Relaxed structures: Hf2TaNbC4

One point defect at a time was put into Hf2TaNbC4: C vacancy (site 4 of 4); Hf vacancy (site 1 of 3); Hf vacancy (site 3 of 3). The perfect cell has 32 atoms. Its lattice was held, and the atoms relaxed.

Hf2TaNbC4 (C2/m), relaxed in r2SCAN:
{"group": "C2/m", "cell": {"a": 21.133, "b": 3.213, "c": 5.568, "beta": 95.03}, "sites": [["C", "4i", 0.0644, 0.5, 0.6866], ["C", "4i", 0.0647, 0, 0.1899], ["C", "4i", 0.1852, 0, 0.5597], ["C", "4i", 0.1856, 0.5, 0.0639], ["Hf", "2b", 0, 0.5, 0], ["Hf", "2c", 0, 0, 0.5], ["Hf", "4i", 0.2499, 0.5, 0.7504], ["Nb", "4i", 0.125, 0, 0.8753], ["Ta", "4i", 0.125, 0.5, 0.3749]]}

Hf2TaNbC4 (C2/m), relaxed in r2SCAN+rVV10:
{"group": "C2/m", "cell": {"a": 21.093, "b": 3.207, "c": 5.557, "beta": 95.03}, "sites": [["C", "4i", 0.0644, 0.5, 0.6866], ["C", "4i", 0.0647, 0, 0.1898], ["C", "4i", 0.1853, 0, 0.5597], ["C", "4i", 0.1857, 0.5, 0.0639], ["Hf", "2b", 0, 0.5, 0], ["Hf", "2c", 0, 0, 0.5], ["Hf", "4i", 0.2499, 0.5, 0.7504], ["Nb", "4i", 0.125, 0, 0.8753], ["Ta", "4i", 0.125, 0.5, 0.3749]]}

A neutral C vacancy (site 4 of 4) in Hf2TaNbC4 (C2/m), 32-atom cell, relaxed in r2SCAN:
31
Lattice="0 6.4261 0 0.4876 3.2131 -5.5463 -10.5667 -1.6065 0.0002" pbc="T T T"
C -6.184 3.208 -5.192
C -6.184 6.431 -5.191
Nb -2.221 3.222 -4.846
Nb -2.24 6.415 -4.847
C -8.801 1.606 -4.49
C -8.781 4.821 -4.493
Hf -4.933 4.819 -4.161
Hf -4.885 8.032 -4.19
C -1.031 4.815 -3.805
C -1.028 8.036 -3.805
Ta -7.645 3.272 -3.505
Ta -7.646 6.368 -3.506
C -3.637 3.212 -3.102
C -3.637 6.428 -3.102
Hf -10.301 1.606 -2.772
Hf 0.235 6.426 -2.767
C -6.438 4.82 -2.438
Ta -2.476 1.609 -2.079
Ta -2.459 4.818 -2.089
C -9.045 0.003 -1.742
C -9.047 3.209 -1.742
Hf -5.138 3.243 -1.363
Hf -5.134 6.396 -1.363
C -1.273 3.211 -1.058
C -1.272 6.428 -1.053
Nb -7.83 4.822 -0.694
Nb -7.888 1.607 -0.636
C -3.887 1.608 -0.355
C -3.939 4.818 -0.355
Hf -0.004 1.601 -0.005
Hf -10.565 3.219 -0.005

A neutral C vacancy (site 4 of 4) in Hf2TaNbC4 (C2/m), 32-atom cell, relaxed in PBE (doubtful: it relaxed to a cell whose proportions differ from the given one's by over 8%):
31
Lattice="0 6.4395 0 0.4888 3.2198 -5.5578 -10.5914 -1.6099 0.0003" pbc="T T T"
C -6.2 3.216 -5.205
C -6.201 6.444 -5.204
Nb -2.225 3.228 -4.857
Nb -2.243 6.429 -4.857
C -8.818 1.61 -4.499
C -8.803 4.831 -4.503
Hf -4.943 4.829 -4.17
Hf -4.896 8.049 -4.199
C -1.035 4.825 -3.815
C -1.032 8.053 -3.815
Ta -7.665 3.278 -3.512
Ta -7.665 6.383 -3.512
C -3.646 3.218 -3.11
C -3.646 6.441 -3.11
Hf -10.326 1.609 -2.777
Hf 0.235 6.439 -2.773
C -6.454 4.83 -2.442
Ta -2.48 1.612 -2.083
Ta -2.464 4.828 -2.092
C -9.062 0.004 -1.744
C -9.064 3.215 -1.744
Hf -5.149 3.25 -1.366
Hf -5.145 6.409 -1.366
C -1.278 3.218 -1.058
C -1.277 6.441 -1.054
Nb -7.849 4.832 -0.695
Nb -7.91 1.611 -0.635
C -3.895 1.611 -0.354
C -3.944 4.828 -0.354
Hf -0.006 1.604 -0.004
Hf 0 4.836 -0.005

A neutral Hf vacancy (site 1 of 3) in Hf2TaNbC4 (C2/m), 32-atom cell, relaxed in r2SCAN:
31
Lattice="0 6.4261 0 0.4876 3.2131 -5.5463 -10.5667 -1.6065 0.0002" pbc="T T T"
C -6.168 3.213 -5.191
C -6.249 6.426 -5.163
Nb -2.281 6.427 -4.902
Nb -2.193 3.215 -4.849
C -8.812 1.61 -4.498
C -8.819 4.817 -4.497
Hf -4.916 1.606 -4.159
Hf -4.916 4.82 -4.159
C -1.016 4.82 -3.809
C -1.023 8.031 -3.808
Ta -7.642 6.425 -3.466
Ta -7.559 3.212 -3.423
C -3.581 3.214 -3.138
C -3.657 6.426 -3.107
Hf 0.244 3.216 -2.769
Hf 0.227 6.424 -2.774
C -6.496 1.572 -2.462
C -6.499 4.855 -2.463
Ta -2.524 1.64 -2.068
Ta -2.526 4.787 -2.067
C -9.065 -0.001 -1.737
C -9.044 3.213 -1.737
Hf -5.161 0 -1.382
C -1.279 3.213 -1.052
C -1.262 6.427 -1.052
Nb -7.791 1.643 -0.71
Nb -7.79 4.781 -0.71
C -3.834 1.575 -0.326
C -3.837 4.85 -0.328
Hf -10.551 0.001 0
Hf 0.001 4.818 -0.003

A neutral Hf vacancy (site 1 of 3) in Hf2TaNbC4 (C2/m), 32-atom cell, relaxed in PBE (doubtful: it relaxed to a cell whose proportions differ from the given one's by over 8%):
31
Lattice="0 6.4395 0 0.4888 3.2198 -5.5578 -10.5914 -1.6099 0.0003" pbc="T T T"
C -6.187 3.22 -5.204
C -6.259 6.44 -5.182
Nb -2.195 3.222 -4.86
Nb -2.282 6.441 -4.908
C -8.829 1.612 -4.507
C -8.835 4.828 -4.506
Hf -4.927 4.83 -4.169
Hf -4.927 8.049 -4.168
C -1.022 4.829 -3.819
C -1.029 8.049 -3.818
Ta -7.662 6.438 -3.473
Ta -7.579 3.219 -3.432
C -3.596 3.22 -3.141
C -3.663 6.44 -3.115
Hf 0.244 3.222 -2.774
Hf 0.228 6.437 -2.779
C -6.505 1.581 -2.462
C -6.508 4.859 -2.463
Ta -2.527 1.642 -2.073
Ta -2.528 4.799 -2.073
C -9.082 -0.001 -1.74
C -9.065 3.22 -1.739
Hf -5.174 0 -1.385
C -1.282 3.219 -1.052
C -1.269 6.441 -1.052
Nb -7.815 1.643 -0.709
Nb -7.813 4.794 -0.709
C -3.848 1.584 -0.329
C -3.85 4.854 -0.33
Hf -10.577 0.002 0
Hf 0.001 4.828 -0.003

A neutral Hf vacancy (site 3 of 3) in Hf2TaNbC4 (C2/m), 32-atom cell, relaxed in r2SCAN:
{"group": "P-1", "cell": {"a": 6.426, "b": 6.428, "c": 10.688, "alpha": 81.37, "beta": 81.36, "gamma": 60.01}, "sites": [["C", "2i", 0.0612, 0.0638, 0.6274], ["C", "2i", 0.0632, 0.5604, 0.6289], ["C", "2i", 0.1817, 0.1938, 0.865], ["C", "2i", 0.1885, 0.6865, 0.8729], ["C", "2i", 0.3071, 0.3186, 0.1346], ["C", "2i", 0.3078, 0.806, 0.1353], ["C", "2i", 0.4376, 0.4397, 0.3717], ["C", "2i", 0.4392, 0.9363, 0.3706], ["Hf", "1a", 0, 0, 0], ["Hf", "1c", 0, 0.5, 0], ["Hf", "1e", 0.5, 0.5, 0], ["Hf", "2i", 0.2496, 0.7503, 0.5021], ["Hf", "2i", 0.251, 0.2491, 0.4995], ["Nb", "2i", 0.1343, 0.1216, 0.2431], ["Nb", "2i", 0.3772, 0.8785, 0.757], ["Ta", "2i", 0.1247, 0.6247, 0.2526], ["Ta", "2i", 0.3772, 0.3674, 0.756]]}

A neutral Hf vacancy (site 3 of 3) in Hf2TaNbC4 (C2/m), 32-atom cell, relaxed in PBE (doubtful: it relaxed to a cell whose proportions differ from the given one's by over 8%):
{"group": "P-1", "cell": {"a": 6.44, "b": 6.442, "c": 10.713, "alpha": 90.0, "beta": 81.36, "gamma": 60.01}, "sites": [["C", "2i", 0.1233, 0.4395, 0.6292], ["C", "2i", 0.1243, 0.1929, 0.1345], ["C", "2i", 0.1244, 0.9366, 0.6294], ["C", "2i", 0.1251, 0.6827, 0.1342], ["C", "2i", 0.3753, 0.3132, 0.8725], ["C", "2i", 0.3753, 0.0636, 0.3722], ["C", "2i", 0.3773, 0.5603, 0.3714], ["C", "2i", 0.3847, 0.8069, 0.8653], ["Hf", "1c", 0, 0.5, 0], ["Hf", "1d", 0.5, 0, 0], ["Hf", "1e", 0.5, 0.5, 0], ["Hf", "2i", 0, 0.751, 0.4995], ["Hf", "2i", 0.5, 0.7504, 0.4981], ["Nb", "2i", 0.2443, 0.122, 0.7565], ["Nb", "2i", 0.2449, 0.8781, 0.2435], ["Ta", "2i", 0.2447, 0.6323, 0.7557], ["Ta", "2i", 0.2495, 0.3752, 0.2527]]}

A neutral Hf vacancy (site 3 of 3) in Hf2TaNbC4 (C2/m), 32-atom cell, relaxed in r2SCAN+rVV10:
{"group": "P-1", "cell": {"a": 6.414, "b": 6.416, "c": 10.668, "alpha": 81.37, "beta": 81.36, "gamma": 60.01}, "sites": [["C", "2i", 0.0612, 0.0637, 0.6274], ["C", "2i", 0.0631, 0.5605, 0.6289], ["C", "2i", 0.182, 0.1935, 0.8653], ["C", "2i", 0.1885, 0.6865, 0.8728], ["C", "2i", 0.3074, 0.3183, 0.1343], ["C", "2i", 0.3081, 0.8062, 0.1349], ["C", "2i", 0.4376, 0.4397, 0.3717], ["C", "2i", 0.4392, 0.9363, 0.3707], ["Hf", "1a", 0, 0, 0], ["Hf", "1c", 0, 0.5, 0], ["Hf", "1e", 0.5, 0.5, 0], ["Hf", "2i", 0.2497, 0.7503, 0.502], ["Hf", "2i", 0.251, 0.2491, 0.4995], ["Nb", "2i", 0.1341, 0.1217, 0.2432], ["Nb", "2i", 0.3772, 0.8784, 0.7569], ["Ta", "2i", 0.1247, 0.6247, 0.2525], ["Ta", "2i", 0.3771, 0.3675, 0.7559]]}
